Computed properties of Hf2VMo3Si3 (Amm2)

This crystal was derived from HfMoSi (P-62m) by replacing 33.3% of the Hf by V in an ordered pattern.

How was it computed?
r2SCAN: meta-GGA DFT (VASP), gave the structure
MACE-MPA-0: machine-learned potential, relaxed for itself

Computing times, on virtual CPUs of a shared Intel Xeon server
Method | k-points | One run
r2SCAN (VASP) | 6×6×10 | not given
r2SCAN (GPAW) | 6×6×10 | 4.1 min on 8 CPUs
MACE-MPA-0 | n/a | under 1 s on 1 CPU
One run is the wall time to compute the 9-atom cell from scratch, at fixed geometry with those k-points, plus any analysis of its bands, orbitals and charges, which differs between methods.

The density of states is a broadened average over interpolated bands, and can be 20% or more from the value at the Fermi level itself.

Where are the atoms?
data_Hf2VMo3Si3
_symmetry_space_group_name_H-M 'Amm2'
_symmetry_Int_Tables_number 38
_cell_length_a 3.351
_cell_length_b 11.994
_cell_length_c 6.994
_cell_angle_alpha 90
_cell_angle_beta 90
_cell_angle_gamma 90
loop_
_atom_site_label
_atom_site_fract_x
_atom_site_fract_y
_atom_site_fract_z
Si1 0 0 0.003
Si2 0.5 0.1602 0.4964
Mo1 0.5 0 0.7361
Mo2 0.5 0.1271 0.1347
V1 0 0 0.4013
Hf1 0 0.3005 0.2987

What does the calculation predict?
Property | Method and value
Formation energy (eV/atom) | r2SCAN gives −0.546, MACE-MPA-0 gives −0.609
Volume per atom (Å³) | r2SCAN gives 15.62, MACE-MPA-0 gives 15.65
Bulk modulus (GPa) | MACE-MPA-0 gives 212
Density of states within 0.4 eV of E_F (states/eV per atom) | r2SCAN gives 0.77

It has no band gap in r2SCAN, and the states at the Fermi level are mainly Mo d.

What is known of its stability?
At 0 K, MACE-MPA-0 finds no imaginary vibration in a supercell of 18 atoms. Its r2SCAN energy of mixing from HfMoSi and VMoSi in the P-62m structure is +26 meV/atom.